Pb3Sn2S4Se (Cm)

The starting structure is that of PbS (Fm-3m), with 1/5 of the S replaced by Se and 2/5 of the Pb replaced by Sn in one ordered arrangement.

Method
We optimised the atoms and lattice with plane-wave PBE in VASP, keeping the symmetry. We then ran the hybrid HSEsol (VASP) on the result. For comparison we relaxed it with the machine-learned potential MACE-MPA-0.

Computing times, on virtual CPUs of a shared server
Method | k-points | One run
PBE (VASP) | 8×8×2 | 4.4 min on 2 CPUs
r2SCAN (VASP) | 8×8×2 | 15 min on 6 CPUs
HSEsol (VASP) | 5×5×1 | 7.5 min on 12 CPUs
MACE-MPA-0 | n/a | under 1 s on 1 CPU
One run is the wall time to compute the 10-atom cell from scratch, at fixed geometry with those k-points, plus any analysis of its bands, orbitals and charges, which differs between methods.

Spin-orbit coupling is left out of the properties listed below, though the crystal holds Pb. The formation energy's elemental references include the S8 molecule.

Properties
Property | PBE | HSEsol | MACE-MPA-0
Band gap (eV) | 0.10 | 0.39 | n/a
Formation energy (eV/atom) | −0.488 | n/a | −0.490
Volume per atom (Å³) | 26.89 | n/a | 26.94

The PBE gap is so narrow that the bands may be crossed or inverted.

Stability
At 0 K, MACE-MPA-0 finds a vibration that is very soft or unstable. Local-orbital PBEsol in the program CP2K relaxes the crystal into a higher symmetry, or very nearly so.

Structure
data_Pb3Sn2S4Se
_symmetry_space_group_name_H-M 'Cm'
_symmetry_Int_Tables_number 8
_cell_length_a 7.336
_cell_length_b 4.232
_cell_length_c 17.486
_cell_angle_alpha 90
_cell_angle_beta 97.9
_cell_angle_gamma 90
loop_
_atom_site_label
_atom_site_fract_x
_atom_site_fract_y
_atom_site_fract_z
S1 0.695 0 0.0964
S2 0.0955 0 0.2982
S3 0.898 0 0.7048
S4 0.2941 0 0.8943
Se1 0.4953 0 0.4954
Sn1 0.8028 0 0.3968
Sn2 0.608 0 0.804
Pb1 0.0028 0 0.0002
Pb2 0.4024 0 0.2014
Pb3 0.206 0 0.6085